Relaxed structures: Hf2ZrCN2

In Hf2ZrCN2, every Zr atom was replaced by Ti or Nb. Each began in the structure of Hf2ZrCN2, and the atoms and the lattice relaxed within its symmetry.

Hf2ZrCN2 (P-3m1), relaxed in PBEsol (our DFT code):
{"group": "P-3m1", "cell": {"a": 3.223, "c": 7.888}, "sites": [["C", "1a", 0, 0, 0], ["Hf", "2d", "1/3", "2/3", 0.835], ["N", "2d", "1/3", "2/3", 0.333], ["Zr", "1b", 0, 0, 0.5]]}

Hf2ZrCN2 (P-3m1), relaxed in LDA (VASP):
{"group": "P-3m1", "cell": {"a": 3.201, "c": 7.84}, "sites": [["C", "1a", 0, 0, 0], ["Hf", "2d", "1/3", "2/3", 0.8346], ["N", "2d", "1/3", "2/3", 0.3318], ["Zr", "1b", 0, 0, 0.5]]}

Hf2ZrCN2 (P-3m1), relaxed in r2SCAN (our DFT code):
{"group": "P-3m1", "cell": {"a": 3.243, "c": 7.942}, "sites": [["C", "1a", 0, 0, 0], ["Hf", "2d", "1/3", "2/3", 0.8357], ["N", "2d", "1/3", "2/3", 0.3328], ["Zr", "1b", 0, 0, 0.5]]}

Hf2TiCN2 (P-3m1), relaxed in LDA (VASP):
{"group": "P-3m1", "cell": {"a": 3.135, "c": 7.602}, "sites": [["C", "1a", 0, 0, 0], ["Hf", "2d", "1/3", "2/3", 0.8265], ["N", "2d", "1/3", "2/3", 0.3459], ["Ti", "1b", 0, 0, 0.5]]}

Hf2TiCN2 (P-3m1), relaxed in r2SCAN (our DFT code):
{"group": "P-3m1", "cell": {"a": 3.176, "c": 7.708}, "sites": [["C", "1a", 0, 0, 0], ["Hf", "2d", "1/3", "2/3", 0.8278], ["N", "2d", "1/3", "2/3", 0.3455], ["Ti", "1b", 0, 0, 0.5]]}

Hf2NbCN2 (P-3m1), unstable to distortion according to a learned potential, relaxed in PBEsol (our DFT code):
{"group": "P-3m1", "cell": {"a": 3.187, "c": 7.757}, "sites": [["C", "1a", 0, 0, 0], ["Hf", "2d", "1/3", "2/3", 0.8295], ["N", "2d", "1/3", "2/3", 0.3378], ["Nb", "1b", 0, 0, 0.5]]}

Hf2NbCN2 (P-3m1), unstable to distortion according to a learned potential, relaxed in LDA (VASP):
{"group": "P-3m1", "cell": {"a": 3.165, "c": 7.705}, "sites": [["C", "1a", 0, 0, 0], ["Hf", "2d", "1/3", "2/3", 0.8291], ["N", "2d", "1/3", "2/3", 0.3372], ["Nb", "1b", 0, 0, 0.5]]}

Hf2NbCN2 (P-3m1), unstable to distortion according to a learned potential, relaxed in r2SCAN (our DFT code):
{"group": "P-3m1", "cell": {"a": 3.207, "c": 7.808}, "sites": [["C", "1a", 0, 0, 0], ["Hf", "2d", "1/3", "2/3", 0.8295], ["N", "2d", "1/3", "2/3", 0.3359], ["Nb", "1b", 0, 0, 0.5]]}

Hf2TiCN2 (P-3m1), held on the lattice of Hf2ZrCN2, relaxed in PBEsol (our DFT code):
{"group": "P-3m1", "cell": {"a": 3.223, "c": 7.888}, "sites": [["C", "1a", 0, 0, 0], ["Hf", "2d", "1/3", "2/3", 0.8283], ["N", "2d", "1/3", "2/3", 0.3443], ["Ti", "1b", 0, 0, 0.5]]}

Hf2TiCN2 (P-3m1), held on the lattice of Hf2ZrCN2, relaxed in LDA (VASP):
{"group": "P-3m1", "cell": {"a": 3.202, "c": 7.84}, "sites": [["C", "1a", 0, 0, 0], ["Hf", "2d", "1/3", "2/3", 0.8277], ["N", "2d", "1/3", "2/3", 0.3437], ["Ti", "1b", 0, 0, 0.5]]}

Hf2TiCN2 (P-3m1), held on the lattice of Hf2ZrCN2, relaxed in r2SCAN (our DFT code):
{"group": "P-3m1", "cell": {"a": 3.243, "c": 7.942}, "sites": [["C", "1a", 0, 0, 0], ["Hf", "2d", "1/3", "2/3", 0.8289], ["N", "2d", "1/3", "2/3", 0.3433], ["Ti", "1b", 0, 0, 0.5]]}
